Relaxed structures from a DFT study of C on O's site in TiO2 (P42/mnm)

They can include metastable forms and reference structures, such as a clean host or a free molecule. Learned potentials proposed many of the starting structures, and made any amorphous part.

A periodic cell (CO127Ti64, charge +5, atomic moments summing to 0.7 μB), relaxed in r2SCAN:
192
Lattice="-9.1927 -9.1927 0 9.1927 -9.1927 0 0 -9.1927 11.8124" pbc="T T T"
Ti 0.011 -13.783 0
O -3.206 -12.395 0.004
O 7.73 -10.653 0.014
O -1.402 -10.593 0.007
O 3.21 -10.597 0.001
Ti -0.013 -9.185 0.037
Ti 4.603 -9.194 0.002
O 1.398 -7.787 0.004
O 6.101 -7.849 0.04
O -1.408 -5.97 0
O 3.209 -5.98 0.012
Ti 0.005 -4.551 0.006
O 1.34 -3.078 0.042
O -8.062 -9.642 1.321
O -0.448 -17.343 1.399
O -5.534 -8.238 1.447
Ti -2.364 -15.941 1.472
Ti 2.547 -15.846 1.529
O -3.702 -14.68 1.478
O 0.945 -14.74 1.456
O -5.495 -12.878 1.47
O -0.888 -12.906 1.474
O 3.672 -12.934 1.476
Ti 6.756 -11.599 1.492
Ti -6.748 -11.513 1.458
Ti -2.284 -11.487 1.476
Ti 2.299 -11.48 1.468
O -3.709 -10.076 1.475
O 0.899 -10.092 1.476
O 5.486 -10.142 1.473
O -0.905 -8.286 1.479
O 3.725 -8.277 1.474
Ti -2.291 -6.859 1.474
Ti 2.286 -6.89 1.458
O -3.748 -5.519 1.475
O 0.91 -5.457 1.47
O -0.949 -3.696 1.473
C 0.916 -17.52 1.623
O 1.339 -17.09 2.816
O -3.097 -17.037 2.909
O -3.208 -12.394 2.94
O 1.41 -12.405 2.948
O -7.843 -12.286 2.904
O -1.401 -10.593 2.943
O 3.211 -10.598 2.947
O 7.747 -10.616 2.91
Ti -0.007 -9.192 2.936
O -3.208 -7.777 2.948
O 1.401 -7.784 2.935
O -1.406 -5.975 2.947
O 3.207 -5.972 2.925
Ti -0.006 -4.561 2.946
O -1.38 -15.198 2.959
Ti -4.617 -13.763 2.986
Ti 0.022 -13.805 2.965
Ti 4.624 -13.766 2.967
O 5.974 -12.409 2.99
O -6.01 -10.558 2.96
Ti -4.567 -9.174 2.96
Ti 4.602 -9.187 2.953
O 3.21 -15.169 3.064
Ti -0.249 -18.522 3.268
O 3.665 -17.473 4.423
Ti -2.361 -16.043 4.44
O -3.71 -14.68 4.412
O 0.903 -14.733 4.422
O 5.494 -14.682 4.443
O -5.511 -12.877 4.416
O -0.893 -12.898 4.415
O 3.702 -12.892 4.444
O 8.278 -12.868 4.426
Ti -6.894 -11.504 4.416
Ti -2.309 -11.516 4.396
Ti 2.301 -11.497 4.414
O -3.706 -10.083 4.416
O 0.901 -10.092 4.409
O 5.511 -10.1 4.431
O -0.9 -8.29 4.411
O 3.721 -8.275 4.402
Ti -2.3 -6.885 4.429
Ti 2.309 -6.861 4.354
O 0.912 -5.463 4.402
O 0.853 -19.288 4.471
O -0.948 -17.493 4.529
Ti 6.867 -11.518 4.538
Ti 2.34 -16.061 4.609
Ti -0.002 -9.198 5.83
O 1.395 -7.792 5.84
O 1.392 -21.57 5.903
O -1.399 -19.79 5.929
O 3.175 -19.768 5.899
Ti 4.582 -18.39 5.912
O -3.209 -16.97 5.909
O 1.391 -17.002 5.941
O 5.991 -16.981 5.9
O -5.986 -15.171 5.869
O -1.405 -15.189 5.899
O 3.194 -15.191 5.941
Ti -9.189 -13.789 5.91
Ti -4.578 -13.753 5.938
Ti -0.006 -13.792 5.915
Ti 4.609 -13.769 5.895
O -3.192 -12.379 5.891
O 1.401 -12.398 5.898
O 5.989 -12.393 5.938
O -1.39 -10.58 5.868
O 3.199 -10.591 5.899
Ti 4.592 -9.2 5.901
O -1.399 -5.991 5.9
Ti 0.013 -18.394 6.09
Ti -6.906 -16.108 7.221
Ti -2.239 -11.425 7.328
O -0.9 -22.084 7.393
Ti 2.306 -20.698 7.383
O -3.696 -19.278 7.391
O 0.9 -19.291 7.441
O -5.508 -17.482 7.365
O -0.909 -17.483 7.429
O 3.691 -17.482 7.394
Ti -2.313 -16.075 7.388
Ti 6.883 -16.087 7.371
O -8.29 -14.693 7.361
O -3.69 -14.663 7.368
O 0.898 -14.695 7.391
O 5.491 -14.691 7.384
O -5.482 -12.872 7.371
O -0.895 -12.877 7.371
O 3.697 -12.896 7.386
Ti 2.304 -11.504 7.365
O -3.69 -10.087 7.37
O 0.91 -10.08 7.354
O -0.887 -8.284 7.353
Ti -2.276 -20.678 7.453
Ti 2.27 -16.111 7.489
O -5.956 -15.145 8.743
Ti 0.063 -9.134 8.731
Ti -4.591 -18.38 8.847
O -7.77 -16.959 8.82
Ti 4.603 -13.793 8.817
O -3.191 -12.38 8.81
Ti 0 -23 8.861
O -3.204 -21.586 8.876
O 1.411 -21.6 8.862
O -1.399 -19.784 8.885
O 3.2 -19.782 8.863
Ti 4.593 -18.387 8.862
O -3.22 -16.963 8.861
O 1.391 -16.986 8.904
O 6.016 -16.998 8.865
O -1.4 -15.178 8.861
O 3.198 -15.187 8.872
O 7.797 -15.195 8.86
Ti 0.006 -13.783 8.865
Ti -4.538 -13.731 8.856
O 1.393 -12.374 8.86
O -1.391 -10.575 8.862
O 3.196 -10.59 8.856
Ti -0.022 -18.384 8.966
Ti -6.766 -15.96 10.085
Ti -2.338 -11.523 10.234
O 0.913 -23.948 10.343
O -0.883 -22.088 10.335
O 3.694 -22.094 10.318
Ti 2.293 -20.681 10.329
O -3.694 -19.261 10.329
O 5.503 -19.301 10.333
O -5.564 -17.468 10.347
O 8.35 -17.453 10.327
Ti -2.306 -16.052 10.339
Ti 6.881 -16.076 10.329
O -3.714 -14.685 10.32
O 5.489 -14.702 10.341
O -0.918 -12.874 10.33
O 3.683 -12.904 10.338
Ti 2.332 -11.498 10.315
O 0.931 -10.05 10.311
Ti -2.308 -20.69 10.368
O 0.896 -19.287 10.361
O -0.91 -17.48 10.362
O 3.724 -17.468 10.353
Ti 2.31 -16.064 10.38
O 0.917 -14.654 10.354
Ti -0.225 -9.43 11.577
O -6.036 -15.22 11.736
O -1.399 -24.362 11.804
Ti 4.592 -22.95 11.798
O 1.409 -21.592 11.809
O -5.949 -19.795 11.785
Ti -4.578 -18.349 11.803
O -3.204 -16.969 11.807
Ti 4.602 -13.782 11.753
O -3.231 -12.421 11.782

A periodic cell (CO51Ti26, charge +6), relaxed in r2SCAN:
78
Lattice="9.1927 0 -2.9531 0 4.5963 -8.8593 4.5963 9.1927 0" pbc="T T T"
Ti 13.515 13.647 -11.715
O 10.117 8.175 -10.365
O 8.285 5.449 -10.343
Ti 6.839 6.876 -10.307
O 8.311 10.01 -10.299
O 10.066 12.955 -10.325
Ti 11.462 11.379 -10.245
O 5.919 6.033 -8.857
O 7.829 7.721 -8.862
O 5.944 10.734 -8.919
O 7.89 12.346 -8.853
O 12.399 12.35 -8.863
Ti 4.677 4.542 -8.763
Ti 9.305 4.514 -8.83
O 10.621 5.972 -8.807
Ti 9.269 9.015 -8.847
Ti 4.745 9.275 -8.764
O 10.583 10.552 -8.83
O 3.347 7.74 -8.669
O 5.531 3.732 -7.367
O 0.974 3.78 -7.441
O 3.643 5.45 -7.369
O 8.276 5.439 -7.4
Ti 6.936 6.869 -7.378
O 5.588 8.357 -7.356
O 8.272 10.041 -7.429
O 12.876 10.088 -7.37
Ti 6.942 11.54 -7.428
Ti 11.483 11.514 -7.377
Ti 11.445 6.788 -7.285
O 10.117 8.261 -7.338
O 3.718 10.075 -7.35
Ti 2.469 6.998 -7.148
Ti 9.138 9.265 -5.976
O 7.801 3.134 -5.885
O 3.257 3.178 -5.916
Ti 9.036 4.565 -5.929
Ti 4.599 4.709 -5.874
O 10.542 5.924 -5.883
O 5.982 6.045 -5.895
O 7.813 7.768 -5.898
Ti 4.743 9.249 -5.88
O 6.021 10.631 -5.922
O 10.576 10.585 -5.897
O 3.261 7.797 -5.792
Ti 2.424 2.32 -4.52
O 5.595 3.762 -4.451
O 10.145 8.238 -4.465
Ti 6.854 2.247 -4.415
O 0.908 3.637 -4.385
O 10.093 3.64 -4.403
O 8.253 5.447 -4.401
O 3.728 5.49 -4.391
Ti 11.371 6.709 -4.366
Ti 6.91 6.967 -4.445
O 5.505 8.339 -4.36
O 8.282 10.028 -4.413
O 12.9 10.042 -4.374
O 3.41 3.161 -3.129
Ti 9.351 9.059 -3.088
Ti 4.823 4.64 -3.001
O 12.409 7.641 -2.98
Ti 4.317 9.128 -3.022
O 5.93 1.405 -2.934
O 7.783 3.146 -2.941
Ti 9.087 4.507 -2.945
O 10.526 5.953 -2.892
O 5.973 6.119 -2.873
O 7.856 7.798 -2.94
O 1.45 1.266 -2.829
O 3.234 7.653 -2.843
C 6.586 9.798 -1.872
Ti 2.662 3.283 -1.481
O 5.542 3.738 -1.451
O 3.466 5.122 -1.452
Ti 7.12 6.8 -1.483
O 3.089 1.007 -1.35
O 5.892 8.764 -1.437

A periodic cell (CO127Ti64, charge +6), relaxed in r2SCAN:
192
Lattice="-9.1927 -9.1927 0 9.1927 -9.1927 0 0 -9.1927 11.8124" pbc="T T T"
O -1.486 -15.143 0.018
O 3.16 -15.064 -0.001
Ti -4.596 -13.811 0.038
Ti -0.174 -13.76 0.042
O -3.234 -12.37 0.007
O 6.031 -12.362 0.027
O -5.928 -10.638 0.029
O -1.446 -10.559 0.006
O 3.174 -10.596 0.029
Ti -0.011 -9.195 0.016
Ti 4.593 -9.173 0.001
O 1.384 -7.798 0.009
O 5.995 -7.811 -0.001
O -1.396 -5.997 0.017
O 3.199 -6.003 0.002
Ti -0.016 -4.589 0.002
Ti -4.59 -9.22 0.108
Ti 8.962 -9.235 0.081
Ti -4.391 -4.578 0.077
O -0.868 -17.417 1.449
O 0.858 -14.738 1.445
O -8.244 -9.96 1.413
O -5.579 -8.233 1.428
Ti -2.373 -16.062 1.523
O -3.725 -14.683 1.493
O -5.535 -12.9 1.473
O 3.756 -12.877 1.49
O -0.905 -12.843 1.505
Ti 2.319 -11.612 1.49
Ti -2.334 -11.495 1.468
Ti -6.936 -11.433 1.477
O 0.872 -10.147 1.456
O 5.511 -10.092 1.47
O -3.726 -10.045 1.493
O -0.903 -8.303 1.479
O 3.696 -8.291 1.477
Ti -2.264 -6.921 1.487
Ti 2.281 -6.873 1.465
O -3.677 -5.502 1.524
O 0.911 -5.461 1.472
O -0.909 -3.676 1.481
Ti 2.432 -15.883 1.635
Ti 6.921 -11.453 1.579
O 1.427 -16.915 2.938
O -1.414 -15.181 2.946
O -3.223 -12.365 2.947
O -1.419 -10.568 2.947
O 3.186 -10.612 2.929
Ti 0.011 -9.238 2.913
Ti 4.572 -9.224 2.917
O 1.39 -7.795 2.945
O -1.399 -5.993 2.947
Ti -0.015 -4.551 2.947
Ti 0.068 -18.303 3.009
O -3.196 -16.998 2.96
O 3.221 -15.114 3.021
Ti -4.659 -13.755 2.953
Ti 0.002 -13.827 2.995
Ti 4.694 -13.728 3.019
O -7.815 -12.351 2.955
O 1.411 -12.426 2.956
O 6.028 -12.357 2.973
O -6.011 -10.57 2.958
O 7.831 -10.549 2.954
Ti -4.636 -9.144 3.03
O -3.222 -7.78 2.958
O 3.184 -5.988 2.966
O 0.922 -19.255 4.428
O -0.866 -17.467 4.433
Ti -2.296 -16.095 4.448
O -3.695 -14.672 4.419
O 0.887 -14.688 4.45
O -5.5 -12.874 4.439
O -0.906 -12.88 4.42
O 3.71 -12.853 4.437
O 8.296 -12.882 4.447
Ti -6.888 -11.479 4.437
Ti -2.291 -11.476 4.383
Ti 2.312 -11.478 4.447
O -3.727 -10.076 4.423
O 0.91 -10.08 4.42
O 5.485 -10.084 4.434
O -0.882 -8.278 4.427
O 3.68 -8.283 4.407
Ti -2.288 -6.897 4.419
Ti 2.259 -6.904 4.377
O 0.893 -5.5 4.427
O 3.662 -17.473 4.454
Ti 2.241 -16.108 4.546
O 5.499 -14.66 4.454
Ti 6.915 -11.434 4.497
Ti 0.065 -9.151 5.837
Ti 4.553 -9.133 5.847
O -1.394 -19.768 5.926
O 3.184 -19.802 5.941
Ti 4.568 -18.417 5.948
O -3.194 -16.981 5.905
O 5.974 -16.981 5.898
O -5.987 -15.157 5.914
O -1.389 -15.185 5.915
O 3.184 -15.173 5.919
O 7.768 -15.173 5.917
Ti -4.543 -13.764 5.857
Ti 0.009 -13.74 5.934
Ti 4.527 -13.748 5.92
O -7.787 -12.421 5.919
O -3.176 -12.365 5.904
O 1.386 -12.363 5.908
O 5.993 -12.369 5.915
O -1.385 -10.554 5.889
O 3.172 -10.557 5.916
O 1.428 -7.766 5.943
Ti 0.009 -4.639 5.877
Ti 0.033 -18.443 5.951
O 1.389 -16.989 5.953
O -3.691 -19.273 7.346
Ti -6.814 -15.974 7.331
Ti 6.788 -16.05 7.339
O -3.661 -14.694 7.347
Ti -2.256 -11.451 7.294
O -0.894 -22.048 7.376
Ti 2.324 -20.812 7.397
Ti -2.311 -20.728 7.406
O 0.878 -19.337 7.419
O -0.891 -17.499 7.385
O 3.695 -17.479 7.4
O -5.484 -17.443 7.406
Ti -2.226 -16.096 7.371
O -8.335 -14.742 7.422
O 0.911 -14.652 7.401
O 5.462 -14.671 7.384
O -5.428 -12.867 7.374
O -0.903 -12.859 7.392
O 3.663 -12.884 7.401
Ti 2.248 -11.423 7.415
O -3.684 -10.083 7.391
O 0.86 -10.037 7.425
O -0.915 -8.226 7.354
Ti 2.292 -16.066 7.453
Ti -4.481 -18.426 8.74
Ti -0.24 -9.129 8.744
Ti -0.165 -22.983 8.835
O 3.179 -19.792 8.846
O 7.716 -15.157 8.849
Ti -4.395 -13.795 8.788
Ti 4.591 -13.791 8.842
O -3.169 -12.354 8.831
O 3.223 -10.593 8.847
O -3.232 -21.562 8.868
O -1.446 -19.753 8.868
Ti -0.021 -18.393 8.856
Ti 4.598 -18.372 8.867
O -3.224 -16.968 8.874
O 1.383 -16.986 8.874
O 6.002 -17.009 8.871
O -1.387 -15.188 8.857
O 3.198 -15.186 8.884
O -6 -15.014 8.859
Ti -0.009 -13.78 8.882
O 1.348 -12.293 8.916
O -1.38 -10.57 8.905
O 1.524 -21.801 8.978
O -7.665 -17.143 8.962
C -7.099 -17.797 9.904
Ti 2.399 -23.44 10.345
O -0.939 -22.021 10.339
Ti 2.315 -20.513 10.346
O 0.869 -19.317 10.343
O 5.487 -19.306 10.346
O -3.753 -19.201 10.345
O -5.917 -17.569 10.298
O -0.902 -17.489 10.344
O 3.681 -17.498 10.341
Ti -2.286 -16.121 10.347
Ti 6.839 -16.063 10.346
O -3.643 -14.656 10.339
O 0.91 -14.657 10.348
O 5.477 -14.687 10.34
O -0.941 -12.895 10.342
O 3.685 -12.914 10.346
Ti -2.356 -11.53 10.312
O 0.67 -23.983 10.354
O 3.755 -22.079 10.351
Ti -2.341 -20.612 10.352
O 8.36 -17.431 10.365
Ti 2.28 -16.092 10.358
Ti 2.425 -11.589 10.354
O 1.327 -9.568 10.42
O 1.518 -21.797 11.705
O -3.253 -16.957 11.798
O 1.334 -12.277 11.774
O -1.374 -10.598 11.794

A periodic cell (CO51Ti26, charge +6), relaxed in r2SCAN:
78
Lattice="9.1927 0 -2.9531 0 4.5963 -8.8593 4.5963 9.1927 0" pbc="T T T"
C 8.888 7.03 -10.94
O 9.953 7.688 -10.681
O 8.612 5.837 -10.545
O 8.366 10.004 -10.353
Ti 11.455 11.461 -10.257
O 10.094 12.859 -10.343
Ti 6.498 6.904 -10.234
Ti 4.61 4.497 -8.852
O 7.749 7.771 -8.904
O 10.611 10.524 -8.858
O 5.998 10.589 -8.862
O 7.851 12.318 -8.881
O 12.419 12.413 -8.898
Ti 9.401 4.584 -8.763
O 6.002 5.912 -8.801
O 3.123 7.733 -8.833
Ti 4.574 9.271 -8.801
Ti 9.044 9.262 -8.692
O 0.957 3.797 -7.451
O 5.532 3.635 -7.374
O 3.729 5.416 -7.385
O 8.358 5.473 -7.43
Ti 6.998 6.861 -7.372
O 5.483 8.269 -7.394
O 10.058 8.26 -7.42
O 3.709 10.092 -7.359
O 12.956 10.12 -7.379
Ti 11.581 11.496 -7.436
Ti 6.91 11.575 -7.406
Ti 11.481 6.898 -7.307
O 8.275 10.083 -7.324
Ti 2.662 6.882 -7.211
O 3.232 3.183 -5.918
O 7.803 3.153 -5.886
Ti 4.74 4.508 -5.871
Ti 9.152 4.476 -5.911
O 1.509 5.984 -5.905
O 6.031 5.972 -5.916
O 10.604 5.982 -5.91
O 7.817 7.763 -5.902
Ti 4.711 9.212 -5.935
O 10.637 10.512 -5.908
O 6.013 10.624 -5.942
O 3.24 7.856 -5.838
Ti 9.261 9.063 -5.836
Ti 6.81 2.137 -4.499
Ti 2.394 2.192 -4.516
O 3.755 5.514 -4.465
O 8.297 5.477 -4.467
Ti 6.831 6.937 -4.455
Ti 11.5 6.867 -4.503
O 8.409 0.926 -4.362
O 0.947 3.675 -4.433
O 5.582 3.676 -4.38
O 10.106 3.67 -4.439
O 5.541 8.319 -4.415
O 10.095 8.251 -4.38
O 8.325 10.053 -4.439
O 3.261 3.247 -3.058
Ti 9.248 4.827 -3.083
Ti 4.59 4.743 -2.999
Ti 4.656 9.314 -2.976
O 1.475 1.431 -2.93
O 6.019 1.366 -2.934
O 10.655 5.948 -2.931
O 6.036 5.978 -2.949
O 7.821 7.744 -2.949
O 3.203 7.818 -2.929
O 12.356 7.751 -2.938
Ti 9.119 9.134 -2.897
O 7.988 3.068 -2.774
Ti 2.476 2.484 -1.659
O 5.4 3.701 -1.471
O 3.687 5.494 -1.47
Ti 6.948 6.806 -1.487
O 5.566 8.278 -1.494
O 3.684 0.903 -1.425
Ti 4.526 8.864 -0.126

A periodic cell (CO51Ti26, charge +6), relaxed in HSE06:
78
Lattice="9.1927 0 -2.9531 0 4.5963 -8.8593 4.5963 9.1927 0" pbc="T T T"
O 8.751 5.862 -10.424
O 8.334 10.046 -10.368
O 10.073 12.873 -10.375
Ti 6.641 7.118 -10.329
O 9.894 7.829 -10.308
Ti 11.33 11.376 -10.327
C 9.695 6.645 -9.915
O 10.355 6.107 -8.974
Ti 4.651 4.516 -8.911
O 3.278 7.784 -8.877
O 7.717 7.799 -8.86
Ti 4.578 9.48 -8.917
O 10.575 10.533 -8.875
O 6.008 10.647 -8.898
O 7.839 12.335 -8.916
O 12.364 12.375 -8.907
Ti 9.204 4.309 -8.793
O 5.823 6.105 -8.804
Ti 9.094 9.28 -8.755
Ti 6.931 11.592 -7.458
O 0.907 3.721 -7.437
O 5.541 3.674 -7.413
O 3.642 5.304 -7.43
O 8.288 5.4 -7.421
Ti 7.079 6.811 -7.403
Ti 4.045 7.055 -7.399
O 5.417 8.346 -7.411
O 10.071 8.306 -7.42
O 8.282 10.077 -7.375
O 3.701 10.17 -7.393
O 12.917 10.138 -7.35
Ti 11.499 11.504 -7.307
O 10.582 6.005 -5.973
O 5.814 6.124 -6.033
O 3.226 3.156 -5.934
O 7.795 3.166 -5.904
Ti 4.661 4.456 -5.91
Ti 9.201 4.571 -5.892
O 7.803 7.746 -5.93
O 3.338 7.833 -5.905
Ti 9.287 9.143 -5.888
Ti 4.582 9.424 -5.871
O 10.601 10.582 -5.897
O 6.012 10.651 -5.948
Ti 2.378 2.202 -4.518
O 8.29 5.433 -4.469
O 3.661 5.499 -4.511
Ti 11.336 6.825 -4.491
Ti 6.765 7.042 -4.51
O 8.367 0.921 -4.377
Ti 6.921 2.234 -4.378
O 10.096 3.645 -4.415
O 0.927 3.674 -4.442
O 5.488 3.73 -4.432
Ti 2.4 7.03 -4.412
O 10.069 8.283 -4.426
O 5.532 8.405 -4.427
O 8.309 10.078 -4.45
Ti 9.066 4.564 -3.072
Ti 4.596 4.791 -3.071
O 3.238 3.242 -3.009
O 7.675 3.25 -2.967
O 10.572 5.919 -2.96
O 5.99 6.053 -3.001
O 3.162 7.804 -2.988
O 7.784 7.785 -3.003
O 12.315 7.77 -2.968
O 6.014 1.391 -2.908
O 1.47 1.451 -2.933
Ti 9.148 9.23 -2.933
Ti 4.722 9.335 -2.914
Ti 2.488 2.493 -1.626
Ti 7.019 6.861 -1.569
O 3.661 0.888 -1.477
O 5.44 3.815 -1.51
O 3.659 5.551 -1.53
O 5.503 8.332 -1.459
Ti 4.451 8.912 -0.081

A periodic cell (CO51Ti26, charge +5, net moment 1 μB), relaxed in HSE06:
78
Lattice="9.1927 0 -2.9531 0 4.5963 -8.8593 4.5963 9.1927 0" pbc="T T T"
O 8.774 5.593 -10.441
O 10.11 8.238 -10.351
O 10.065 12.89 -10.369
Ti 6.736 7.09 -10.343
O 8.286 10.032 -10.335
Ti 11.299 11.418 -10.279
Ti 4.627 4.656 -8.872
O 6.056 5.978 -8.917
O 3.154 7.771 -8.929
O 7.783 7.771 -8.865
Ti 9.213 9.045 -8.854
Ti 4.604 9.4 -8.86
O 7.876 12.359 -8.932
O 12.32 12.358 -8.905
O 10.564 10.548 -8.834
O 5.964 10.703 -8.847
Ti 8.932 4.46 -8.568
O 1.163 4.128 -7.615
Ti 7.14 11.438 -7.478
O 5.491 3.712 -7.397
O 3.722 5.546 -7.44
Ti 6.79 6.955 -7.394
Ti 2.572 7.11 -7.353
O 10.085 8.236 -7.393
O 5.46 8.317 -7.417
O 3.652 10.066 -7.389
O 8.322 10.064 -7.406
O 12.92 10.117 -7.398
C 0.931 5.413 -7.281
O 8.233 5.451 -7.313
Ti 11.423 11.422 -7.309
O 1.374 5.859 -6.115
O 3.213 3.209 -5.951
O 5.989 10.684 -6.014
O 7.769 3.157 -5.901
Ti 4.655 4.597 -5.936
O 5.983 6.035 -5.914
O 10.596 5.966 -5.926
O 7.786 7.785 -5.943
Ti 9.205 9.11 -5.869
Ti 4.64 9.294 -5.928
O 10.588 10.566 -5.901
Ti 9.171 4.514 -5.771
O 3.227 7.828 -5.841
Ti 2.323 2.272 -4.596
O 3.708 5.524 -4.47
Ti 6.926 6.916 -4.479
O 5.533 8.362 -4.46
O 8.293 10.089 -4.472
Ti 6.871 2.297 -4.41
O 10.088 3.621 -4.414
O 0.842 3.673 -4.437
O 5.498 3.731 -4.449
O 8.302 5.466 -4.428
Ti 11.34 6.753 -4.426
O 10.065 8.275 -4.427
O 12.923 10.089 -4.444
Ti 2.406 6.985 -4.279
Ti 13.542 8.912 -3.202
O 3.235 3.261 -3.072
O 1.465 1.457 -2.986
O 7.76 3.189 -2.964
Ti 4.642 4.764 -3.041
O 6.013 6.035 -2.98
O 7.804 7.794 -2.976
Ti 4.749 9.32 -3.04
O 6.03 1.387 -2.925
Ti 9.137 4.531 -2.896
O 10.54 5.947 -2.946
O 12.309 7.697 -2.947
O 3.18 7.78 -2.927
Ti 9.195 9.23 -2.947
Ti 2.487 2.472 -1.715
O 3.677 0.93 -1.49
O 5.467 3.759 -1.484
O 3.677 5.499 -1.497
Ti 6.991 6.922 -1.537
O 5.513 8.32 -1.528

A periodic cell (CO51Ti26, charge +4), relaxed in HSE06:
78
Lattice="9.1927 0 -2.9531 0 4.5963 -8.8593 4.5963 9.1927 0" pbc="T T T"
C 9.132 6.696 -11.189
O 9.917 7.678 -10.568
O 8.347 10.012 -10.359
O 8.445 5.79 -10.333
Ti 6.646 6.915 -10.264
Ti 11.484 11.506 -10.298
O 10.08 12.888 -10.343
O 3.122 7.705 -8.857
O 6.008 10.613 -8.87
O 10.624 10.555 -8.889
O 7.84 12.343 -8.873
O 12.4 12.404 -8.894
Ti 4.601 4.552 -8.846
Ti 9.348 4.612 -8.778
O 6.008 5.965 -8.85
O 7.719 7.815 -8.833
Ti 4.646 9.283 -8.828
Ti 9.032 9.229 -8.726
Ti 11.532 11.476 -7.46
O 5.516 3.682 -7.389
O 0.954 3.813 -7.444
O 3.704 5.44 -7.394
O 8.338 5.486 -7.404
Ti 6.982 6.867 -7.363
O 5.468 8.288 -7.385
O 10.065 8.282 -7.401
O 3.729 10.096 -7.4
O 8.288 10.079 -7.373
O 12.934 10.101 -7.389
Ti 6.887 11.618 -7.407
Ti 11.432 6.863 -7.291
Ti 2.566 6.917 -7.239
Ti 4.665 9.218 -5.951
O 3.218 3.176 -5.919
O 7.788 3.163 -5.916
Ti 4.702 4.533 -5.875
Ti 9.138 4.48 -5.898
O 1.509 5.949 -5.862
O 6.025 5.989 -5.904
O 10.605 6.017 -5.884
O 3.197 7.848 -5.883
O 7.811 7.757 -5.897
O 6.006 10.627 -5.948
O 10.601 10.572 -5.923
Ti 9.26 9.106 -5.844
Ti 2.35 2.186 -4.514
Ti 6.836 2.176 -4.5
O 10.129 3.7 -4.478
Ti 6.841 6.943 -4.456
O 5.525 8.307 -4.45
O 12.858 10.032 -4.514
O 0.912 3.696 -4.435
O 5.565 3.712 -4.401
O 8.288 5.417 -4.402
O 3.755 5.492 -4.445
Ti 11.556 6.911 -4.447
O 10.097 8.288 -4.41
O 8.304 10.059 -4.446
O 1.446 1.436 -2.962
O 3.255 3.214 -3.018
Ti 4.614 4.732 -2.99
Ti 9.258 4.73 -3.036
O 7.812 7.763 -2.956
Ti 4.635 9.267 -2.993
O 5.99 1.412 -2.946
O 8.096 2.892 -2.908
O 10.641 5.946 -2.933
O 6.008 6.034 -2.932
O 3.226 7.762 -2.94
O 12.359 7.84 -2.936
Ti 9.156 9.172 -2.899
Ti 2.445 2.465 -1.65
O 3.677 0.884 -1.454
O 5.49 3.724 -1.49
O 3.702 5.484 -1.465
Ti 6.953 6.88 -1.498
O 5.578 8.386 -1.439
Ti 4.554 9.124 -0.093

A periodic cell (CO51Ti26, charge +3, net moment 1 μB), relaxed in HSE06:
78
Lattice="9.1927 0 -2.9531 0 4.5963 -8.8593 4.5963 9.1927 0" pbc="T T T"
O 8.717 5.633 -10.415
Ti 6.813 7.078 -10.364
O 10.076 8.262 -10.326
O 8.295 10.067 -10.323
Ti 11.342 11.457 -10.322
O 10.064 12.896 -10.348
Ti 4.63 4.678 -8.869
O 6.056 5.981 -8.908
O 3.076 7.678 -8.874
O 7.8 7.785 -8.85
Ti 9.216 9.115 -8.854
Ti 4.627 9.346 -8.866
O 7.834 12.385 -8.902
O 12.38 12.392 -8.902
O 10.582 10.582 -8.838
O 5.955 10.678 -8.849
Ti 9.105 4.518 -8.647
O 10.609 5.991 -8.65
C 0.853 5.448 -7.769
O 1.039 4.108 -7.479
Ti 7.101 11.454 -7.452
O 5.501 3.716 -7.398
O 3.701 5.493 -7.4
Ti 6.856 6.913 -7.398
O 5.475 8.298 -7.419
O 10.094 8.323 -7.361
O 3.665 10.049 -7.403
O 8.3 10.095 -7.395
O 12.91 10.099 -7.42
Ti 11.458 11.501 -7.363
O 8.271 5.462 -7.35
Ti 2.404 6.949 -7.32
Ti 4.597 9.219 -5.985
O 5.971 10.658 -5.996
O 3.201 3.204 -5.931
O 7.775 3.185 -5.911
Ti 4.619 4.566 -5.916
O 6.006 6.016 -5.92
O 10.582 5.966 -5.878
O 3.208 7.803 -5.862
O 7.795 7.788 -5.93
Ti 9.239 9.157 -5.872
O 10.592 10.606 -5.914
Ti 9.171 4.557 -5.796
Ti 2.265 2.215 -4.548
Ti 11.449 6.839 -4.508
Ti 6.925 6.904 -4.49
O 5.514 8.322 -4.474
O 12.915 10.12 -4.49
Ti 6.889 2.301 -4.431
O 10.069 3.639 -4.411
O 0.872 3.668 -4.411
O 5.494 3.708 -4.44
O 3.757 5.517 -4.435
O 8.296 5.479 -4.426
Ti 2.292 6.889 -4.443
O 10.078 8.305 -4.425
O 8.3 10.096 -4.447
Ti 13.573 8.94 -3.272
Ti 4.625 9.213 -3.101
O 1.445 1.429 -2.988
O 3.223 3.232 -3.024
O 7.767 3.216 -2.972
Ti 4.654 4.729 -3.025
O 6.024 6.016 -2.961
O 7.813 7.79 -2.977
Ti 9.202 9.224 -2.951
O 6.05 1.385 -2.926
Ti 9.201 4.589 -2.909
O 10.553 5.964 -2.943
O 12.319 7.7 -2.911
O 3.214 7.795 -2.86
Ti 2.439 2.438 -1.684
O 5.547 8.319 -1.553
O 3.685 0.911 -1.482
O 5.493 3.721 -1.467
O 3.69 5.461 -1.481
Ti 6.99 6.922 -1.533
